Relaxed structures: ZnSiO3

One point defect at a time was put into ZnSiO3: Si vacancy (5-fold site); Si vacancy (4-fold site); Si-on-Zn antisite (site 2 of 2). The perfect cell has 30 atoms. Its lattice was held, and the atoms relaxed.

ZnSiO3 (Cm), relaxed in PBEsol:
{"group": "Cm", "cell": {"a": 11.965, "b": 2.805, "c": 6.196, "beta": 107.26}, "sites": [["O", "2a", 0.0038, 0.5, 0.7068], ["O", "2a", 0.1421, 0, 0.1394], ["O", "2a", 0.1825, 0, 0.5259], ["O", "2a", 0.3204, 0.5, 0.3698], ["O", "2a", 0.3259, 0.5, 0.9431], ["O", "2a", 0.4864, 0, 0.2581], ["Si", "2a", 0.1718, 0.5, 0.3219], ["Si", "2a", 0.4034, 0.5, 0.2064], ["Zn", "2a", 0.1084, 0, 0.8006], ["Zn", "2a", 0.3552, 0, 0.728]]}

A neutral Si vacancy (5-fold site) in ZnSiO3 (Cm), 30-atom cell, spin-polarized, relaxed in PBEsol:
29
Lattice="-1.5806 -2.8052 5.9913 5.9768 -4.2078 -0.2585 5.9768 4.2078 -0.2585" pbc="T T T"
O 8.289 -1.239 -0.107
O 7.907 1.453 0.09
O 2.125 0.061 0.445
Zn 10.084 -0.187 0.55
Zn 4.175 -1.515 0.944
Zn 4.122 1.303 0.993
O 5.411 -2.971 1.11
Zn 7.28 -0.055 1.234
O 5.411 -0.082 1.342
O 5.402 2.722 1.363
Zn 7.222 -2.912 1.651
Zn 1.301 -1.414 1.918
O 9.005 -2.437 2.284
O 9.003 0.015 2.414
O 3.141 -1.709 2.6
O 7.069 -4.205 3.124
O 7.014 -1.38 3.406
Si 8.734 -1.328 3.568
O 1.166 -2.742 3.738
Si 2.889 -2.817 3.89
O 5.053 -2.807 4.182
O 5.146 -5.535 4.328
O 5.075 0.12 4.317
Si 6.063 -4.154 4.373
Si 5.796 -1.324 4.53
O 8.935 -2.527 4.72
Si -0.02 -2.746 4.88
O 2.862 -4.214 4.953
O 3.063 -1.659 5.121

A neutral Si vacancy (4-fold site) in ZnSiO3 (Cm), 30-atom cell, spin-polarized, relaxed in PBEsol:
29
Lattice="-1.5806 -2.8052 5.9913 5.9768 -4.2078 -0.2585 5.9768 4.2078 -0.2585" pbc="T T T"
O 8.016 1.353 0.103
O 2.134 0.108 0.262
O 8.262 -1.383 0.562
Zn 10 -0.09 0.696
Zn 3.942 1.415 0.835
Zn 4.294 -1.386 0.973
O 5.366 -2.924 1.176
O 5.381 2.721 1.222
O 5.367 0.149 1.293
Zn 7.219 -2.761 1.535
Zn 1.301 -1.369 1.621
Zn 7.229 0.022 1.642
O 9.17 0.008 2.542
O 3.191 -1.408 2.624
O 3.208 1.38 2.744
O 7.198 -4.23 2.869
O 7.192 -1.439 3.419
O 1.228 -2.788 3.593
Si 9.082 -1.433 3.733
Si 2.774 -0.005 3.806
Si 3.121 -2.778 3.932
O 4.815 -5.793 4.186
O 4.821 -2.614 4.174
O 5.143 0.007 4.273
Si 5.913 -1.466 4.508
O 8.717 -2.912 4.712
Si -0.034 -2.731 4.696
O 2.762 -1.324 4.9
O 2.908 -4.2 5.035

A neutral Si-on-Zn antisite (site 2 of 2) in ZnSiO3 (Cm), 30-atom cell, relaxed in PBEsol:
30
Lattice="-1.5806 -2.8052 5.9913 5.9768 -4.2078 -0.2585 5.9768 4.2078 -0.2585" pbc="T T T"
O 8.274 1.267 -0.2
O 7.23 -1.296 0.208
O 1.944 0.217 0.198
Zn 10.131 -0.298 0.779
Si 4.728 1.709 0.838
Zn 4.758 -1.577 0.886
O 6.273 2.168 1.14
Zn 2.025 -1.365 1.245
Zn 7.203 -2.874 1.43
O 4.948 0.177 1.399
Zn 7.046 0.292 1.462
O 5.358 -3.143 1.579
O 8.955 0.062 2.435
O 8.88 -2.865 2.49
O 3.033 -1.338 2.866
O 7.066 -1.35 3.234
Si 8.788 -1.41 3.584
O 7.046 -4.191 3.799
O 1.17 -2.818 3.752
Si 2.871 -2.791 3.918
O 4.913 -5.589 4.014
Si 2.755 0.066 3.983
O 4.885 -2.715 4.154
O 5.02 0.019 4.201
Si 5.92 -1.385 4.388
Si 5.656 -4.163 4.594
Si -0.139 -2.743 4.675
O 8.941 -2.738 4.745
O 2.941 -4.232 4.955
O 2.95 -1.383 5.108
